Relaxed structures: Mg2SiO4

The amount of Sn in Mg2SiO4 was varied, by putting it in place of one Si atom in cells of 56 and 28 atoms. In each cell the atoms and the lattice relaxed.

Sn substituting for Si in Mg2SiO4 (P-3m1), 12.5% Sn, relaxed in HSE06:
56
Lattice="-5.9618 -0.0006 -4.8339 5.9618 -0.0006 -4.8339 0 -10.3322 -4.8352" pbc="T T T"
O 0 -8.56 -13.247
Mg -1.504 -7.757 -12.031
Mg 1.504 -7.757 -12.031
Mg 0 -5.144 -12.028
O 0 -6.889 -10.97
O -1.739 -9.368 -10.737
O 1.739 -9.368 -10.737
Si -3.03 -8.63 -10.027
Si 3.03 -8.63 -10.027
Si 0 -3.401 -10.014
Mg 0 -10.33 -9.666
Mg -2.952 -5.144 -9.606
Mg 2.952 -5.144 -9.606
Mg 0 -0.032 -9.616
Si 0 -6.888 -9.361
O 0 -8.394 -8.686
O -1.297 -6.136 -8.679
O 1.297 -6.136 -8.679
O -2.98 -3.208 -8.575
O 2.98 -3.208 -8.575
O -1.697 -0.987 -8.579
O 1.697 -0.987 -8.579
O -3.01 -8.632 -8.407
O 3.01 -8.632 -8.407
O -4.509 -6.046 -8.404
O 4.509 -6.046 -8.404
O 0 -3.408 -8.392
Mg -1.521 -7.77 -7.365
Mg 1.521 -7.77 -7.365
Mg 0 -5.13 -7.355
Mg -4.473 -2.581 -7.247
Mg -1.497 -2.58 -7.234
Mg 1.497 -2.58 -7.234
Mg 4.473 -2.581 -7.247
Mg -2.983 -0.01 -7.247
Mg 2.983 -0.01 -7.247
O 0 -6.889 -6.474
O -2.978 -1.725 -6.091
O 2.978 -1.725 -6.091
O -1.639 -9.355 -5.919
O 1.639 -9.355 -5.919
O -2.908 -7.138 -5.898
O 2.908 -7.138 -5.898
O -1.279 -4.22 -5.904
O 1.279 -4.22 -5.904
O -4.674 -4.146 -5.888
O 4.674 -4.146 -5.888
O 0 -1.97 -5.908
Si 0 -3.456 -5.184
Sn 0 -6.879 -4.598
Si -2.979 -1.724 -4.47
Si 2.979 -1.724 -4.47
O -1.69 -0.98 -3.749
O 1.69 -0.98 -3.749
O 0 -3.441 -3.564
O 0 -1.921 -1.077

Sn substituting for Si in Mg2SiO4 (P-3m1), 12.5% Sn, relaxed in PBEsol:
56
Lattice="-5.9625 -0.0004 -4.8496 5.9625 -0.0004 -4.8496 0 -10.3313 -4.8505" pbc="T T T"
O 0 -8.572 -13.283
Mg -1.503 -7.756 -12.068
Mg 1.503 -7.756 -12.068
Mg 0 -5.144 -12.068
O 0 -6.888 -11.011
O -1.731 -9.372 -10.768
O 1.731 -9.372 -10.768
Si -3.032 -8.628 -10.053
Si 3.032 -8.628 -10.053
Si 0 -3.4 -10.043
Mg 0 -0.031 -9.653
Mg -2.955 -5.145 -9.647
Mg 2.955 -5.145 -9.647
Si 0 -6.888 -9.393
O 0 -8.403 -8.712
O -1.305 -6.131 -8.705
O 1.305 -6.131 -8.705
O -2.98 -3.216 -8.604
O 2.98 -3.216 -8.604
O -1.689 -0.981 -8.609
O 1.689 -0.981 -8.609
O -3.013 -8.633 -8.423
O 3.013 -8.633 -8.423
O -4.5 -6.04 -8.425
O 4.5 -6.04 -8.425
O 0 -3.404 -8.411
Mg -1.523 -7.77 -7.388
Mg 1.523 -7.77 -7.388
Mg 0 -5.128 -7.378
Mg -1.497 -2.579 -7.259
Mg 1.497 -2.579 -7.259
Mg -2.983 -0.01 -7.27
Mg 2.983 -0.01 -7.27
O 0 -6.888 -6.505
O -2.979 -1.724 -6.122
O 2.979 -1.724 -6.122
O -1.631 -9.358 -5.939
O 1.631 -9.358 -5.939
O -2.908 -7.125 -5.914
O 2.908 -7.125 -5.914
O -4.666 -4.151 -5.906
O -1.288 -4.226 -5.923
O 1.288 -4.226 -5.923
O 4.666 -4.151 -5.906
O 0 -1.961 -5.927
Si 0 -3.457 -5.195
Mg 0 0 -4.848
Sn 0 -6.88 -4.617
Si -2.979 -1.724 -4.491
Si 2.979 -1.724 -4.491
O -1.681 -0.975 -3.763
O 1.681 -0.975 -3.763
O 0 -3.441 -3.566
Mg -1.489 -2.581 -2.423
Mg 1.489 -2.581 -2.423
O 0 -1.911 -1.082

Sn substituting for Si in Mg2SiO4 (P-3m1), 12.5% Sn, relaxed in r2SCAN:
56
Lattice="-5.954 -0.0004 -4.8375 5.954 -0.0004 -4.8375 0 -10.3174 -4.8384" pbc="T T T"
O 0 -8.556 -13.249
Mg -1.501 -7.745 -12.038
Mg 1.501 -7.745 -12.038
Mg 0 -5.137 -12.037
O 0 -6.879 -10.976
O -1.733 -9.356 -10.743
O 1.733 -9.356 -10.743
Si -3.027 -8.616 -10.032
Si 3.027 -8.616 -10.032
Si 0 -3.396 -10.021
Mg 0 -10.316 -9.675
Mg -2.949 -5.137 -9.62
Mg 2.949 -5.137 -9.62
Mg 0 -0.032 -9.625
Si 0 -6.879 -9.368
O 0 -8.387 -8.691
O -1.299 -6.125 -8.684
O 1.299 -6.125 -8.684
O -2.976 -3.207 -8.582
O 2.976 -3.207 -8.582
O -1.691 -0.982 -8.586
O 1.691 -0.982 -8.586
O -3.007 -8.62 -8.411
O 3.007 -8.62 -8.411
O -4.497 -6.034 -8.404
O 4.497 -6.034 -8.404
O 0 -3.401 -8.398
Mg -1.52 -7.759 -7.37
Mg 1.52 -7.759 -7.37
Mg 0 -5.122 -7.361
Mg -2.979 -0.01 -7.252
Mg 2.979 -0.01 -7.252
Mg -1.495 -2.576 -7.24
Mg 1.495 -2.576 -7.24
O 0 -6.879 -6.483
O -2.975 -1.722 -6.098
O 2.975 -1.722 -6.098
O -1.633 -9.343 -5.923
O 1.633 -9.343 -5.923
O -2.904 -7.122 -5.9
O 2.904 -7.122 -5.9
O -1.281 -4.217 -5.908
O 1.281 -4.217 -5.908
O -4.664 -4.143 -5.892
O 4.664 -4.143 -5.892
O 0 -1.963 -5.913
Si 0 -3.451 -5.186
Sn 0 -6.87 -4.603
Si -2.975 -1.722 -4.475
Si 2.975 -1.722 -4.475
O -1.684 -0.976 -3.752
O 1.684 -0.976 -3.752
O 0 -3.436 -3.565
Mg -1.487 -2.577 -2.416
Mg 1.487 -2.577 -2.416
O 0 -1.914 -1.079

Sn substituting for Si in Mg2SiO4 (P-3m1), 12.5% Sn, relaxed in r2SCAN+D3(BJ):
56
Lattice="-5.9214 -0.0005 -4.8251 5.9214 -0.0005 -4.8251 0 -10.2604 -4.8261" pbc="T T T"
O 0 -8.515 -13.213
Mg -1.493 -7.702 -12.007
Mg 1.493 -7.702 -12.007
Mg 0 -5.109 -12.007
O 0 -6.841 -10.949
O -1.718 -9.307 -10.715
O 1.718 -9.307 -10.715
Si -3.01 -8.569 -10.005
Si 3.01 -8.569 -10.005
Si 0 -3.377 -9.995
Mg -2.933 -5.109 -9.6
Mg 2.933 -5.109 -9.6
Mg 0 -0.032 -9.602
Si 0 -6.841 -9.344
O 0 -8.347 -8.667
O -1.297 -6.089 -8.66
O 1.297 -6.089 -8.66
O -2.96 -3.195 -8.56
O 2.96 -3.195 -8.56
O -1.677 -0.974 -8.564
O 1.677 -0.974 -8.564
O -2.992 -8.573 -8.386
O 2.992 -8.573 -8.386
O -4.467 -5.997 -8.38
O 4.467 -5.997 -8.38
O 0 -3.381 -8.375
Mg -1.512 -7.716 -7.351
Mg 1.512 -7.716 -7.351
Mg 0 -5.093 -7.342
Mg -1.487 -2.562 -7.223
Mg 1.487 -2.562 -7.223
Mg -2.964 -0.01 -7.233
Mg 2.964 -0.01 -7.233
O 0 -6.841 -6.468
O -2.958 -1.712 -6.085
O 2.958 -1.712 -6.085
O -1.619 -9.293 -5.909
O 1.619 -9.293 -5.909
O -2.887 -7.075 -5.884
O 2.887 -7.075 -5.884
O -1.279 -4.198 -5.894
O 1.279 -4.198 -5.894
O -4.633 -4.123 -5.878
O 4.633 -4.123 -5.878
O 0 -1.946 -5.899
Si 0 -3.432 -5.172
Mg 0 0 -4.826
Sn 0 -6.832 -4.592
Si -2.958 -1.712 -4.466
Si 2.958 -1.712 -4.466
O -1.669 -0.967 -3.743
O 1.669 -0.967 -3.743
O 0 -3.417 -3.554
Mg -1.478 -2.563 -2.411
Mg 1.478 -2.563 -2.411
O 0 -1.897 -1.078

Sn substituting for Si in Mg2SiO4 (P-3m1), 25% Sn, relaxed in HSE06:
28
Lattice="5.988 0 0 -2.994 5.1858 0 0 0 9.8032" pbc="T T T"
Mg 0 0 0.237
Sn 0 3.457 0.246
O 2.994 1.729 1.265
O 0 1.801 1.289
O -1.435 4.285 1.289
O 1.435 4.285 1.289
Mg 2.994 0.011 2.506
Mg 1.507 2.587 2.506
Mg 4.481 2.587 2.506
O 0 3.457 3.61
O 1.71 0.987 3.83
O 4.278 0.987 3.83
O 2.994 3.211 3.83
Si 2.994 1.729 4.543
Mg 0 0 4.856
Si 0 3.457 5.226
O 0 1.956 5.925
O -1.3 4.208 5.925
O 1.3 4.208 5.925
O 2.994 1.729 6.172
Mg 2.994 0.024 7.256
Mg 1.518 2.581 7.256
Mg 4.47 2.581 7.256
O 0 3.457 8.169
O 1.704 0.984 8.721
O 4.284 0.984 8.721
O 2.994 3.218 8.721
Si 2.994 1.729 9.441

Sn substituting for Si in Mg2SiO4 (P-3m1), 25% Sn, relaxed in PBEsol:
28
Lattice="5.9865 0 0 -2.9932 5.1845 0 0 0 9.8343" pbc="T T T"
Mg 0 0 0.207
Sn 0 3.456 0.243
O 2.993 1.728 1.282
O 0 1.788 1.297
O -1.445 4.29 1.297
O 1.445 4.29 1.297
Mg 2.993 0.011 2.512
Mg 1.506 2.587 2.512
Mg 4.48 2.587 2.512
O 0 3.456 3.614
O 1.7 0.982 3.843
O 4.286 0.982 3.843
O 2.993 3.221 3.843
Si 2.993 1.728 4.561
Mg 0 0 4.869
Si 0 3.456 5.239
O 0 1.946 5.945
O -1.308 4.212 5.945
O 1.308 4.212 5.945
O 2.993 1.728 6.2
Mg 2.993 0.026 7.28
Mg 1.519 2.579 7.28
Mg 4.467 2.579 7.28
O 0 3.456 8.184
O 1.694 0.978 8.751
O 4.293 0.978 8.751
O 2.993 3.228 8.751
Si 2.993 1.728 9.48

Sn substituting for Si in Mg2SiO4 (P-3m1), 25% Sn, relaxed in r2SCAN:
28
Lattice="5.9789 0 0 -2.9895 5.1779 0 0 0 9.8121" pbc="T T T"
Mg 0 0 0.22
Sn 0 3.452 0.245
O 2.989 1.726 1.27
O 0 1.79 1.295
O -1.439 4.283 1.295
O 1.439 4.283 1.295
Mg 2.989 0.011 2.508
Mg 1.504 2.584 2.508
Mg 4.475 2.584 2.508
O 0 3.452 3.614
O 1.703 0.983 3.834
O 4.276 0.983 3.834
O 2.989 3.211 3.834
Si 2.989 1.726 4.547
Mg 0 0 4.857
Si 0 3.452 5.229
O 0 1.949 5.931
O -1.302 4.204 5.931
O 1.302 4.204 5.931
O 2.989 1.726 6.178
Mg 2.989 0.025 7.262
Mg 1.516 2.576 7.262
Mg 4.462 2.576 7.262
O 0 3.452 8.171
O 1.697 0.98 8.731
O 4.282 0.98 8.731
O 2.989 3.219 8.731
Si 2.989 1.726 9.453

Sn substituting for Si in Mg2SiO4 (P-3m1), 25% Sn, relaxed in r2SCAN+D3(BJ):
28
Lattice="5.9457 0 0 -2.9729 5.1492 0 0 0 9.7873" pbc="T T T"
Mg 0 0 0.208
Sn 0 3.433 0.243
O 2.973 1.716 1.27
O 0 1.774 1.293
O -1.436 4.262 1.293
O 1.436 4.262 1.293
Mg 2.973 0.011 2.501
Mg 1.496 2.569 2.501
Mg 4.45 2.569 2.501
O 0 3.433 3.603
O 1.688 0.975 3.824
O 4.257 0.975 3.824
O 2.973 3.2 3.824
Si 2.973 1.716 4.537
Mg 0 0 4.844
Si 0 3.433 5.216
O 0 1.931 5.917
O -1.3 4.183 5.917
O 1.3 4.183 5.917
O 2.973 1.716 6.164
Mg 2.973 0.025 7.244
Mg 1.508 2.562 7.244
Mg 4.437 2.562 7.244
O 0 3.433 8.148
O 1.681 0.971 8.71
O 4.264 0.971 8.71
O 2.973 3.208 8.71
Si 2.973 1.716 9.432
